Relaxed structures: Mo

The crystal structure of Mo was changed from bcc to fcc or hcp. The composition was held, and the atoms and the lattice relaxed within each structure's symmetry.

Mo (Im-3m), relaxed in PBEsol+SOC (Quantum ESPRESSO):
{"group": "Im-3m", "cell": {"a": 3.133}, "sites": [["Mo", "2a", 0, 0, 0]]}

Mo (Im-3m), relaxed in LAK (VASP):
{"group": "Im-3m", "cell": {"a": 3.197}, "sites": [["Mo", "2a", 0, 0, 0]]}

Mo (Fm-3m), unstable to distortion according to a learned potential, relaxed in r2SCAN (VASP):
{"group": "Fm-3m", "cell": {"a": 3.992}, "sites": [["Mo", "4a", 0, 0, 0]]}

Mo (Fm-3m), unstable to distortion according to a learned potential, relaxed in PBEsol+SOC (Quantum ESPRESSO):
{"group": "Fm-3m", "cell": {"a": 3.966}, "sites": [["Mo", "4a", 0, 0, 0]]}

Mo (Fm-3m), unstable to distortion according to a learned potential, relaxed in r2SCAN-L (VASP):
{"group": "Fm-3m", "cell": {"a": 4.005}, "sites": [["Mo", "4a", 0, 0, 0]]}

Mo (Fm-3m), unstable to distortion according to a learned potential, relaxed in LAK (VASP):
{"group": "Fm-3m", "cell": {"a": 4.05}, "sites": [["Mo", "4a", 0, 0, 0]]}

Mo (P63/mmc), unstable to distortion according to a learned potential, relaxed in r2SCAN (VASP):
{"group": "P6_3/mmc", "cell": {"a": 2.739, "c": 4.929}, "sites": [["Mo", "2c", "1/3", "2/3", 0.25]]}

Mo (P63/mmc), unstable to distortion according to a learned potential, relaxed in PBEsol+SOC (Quantum ESPRESSO):
{"group": "P6_3/mmc", "cell": {"a": 2.735, "c": 4.834}, "sites": [["Mo", "2c", "1/3", "2/3", 0.25]]}

Mo (P63/mmc), unstable to distortion according to a learned potential, relaxed in r2SCAN-L (VASP):
{"group": "P6_3/mmc", "cell": {"a": 2.754, "c": 4.915}, "sites": [["Mo", "2c", "1/3", "2/3", 0.25]]}

Mo (P63/mmc), unstable to distortion according to a learned potential, relaxed in LAK (VASP):
{"group": "P6_3/mmc", "cell": {"a": 2.763, "c": 5.067}, "sites": [["Mo", "2c", "1/3", "2/3", 0.25]]}
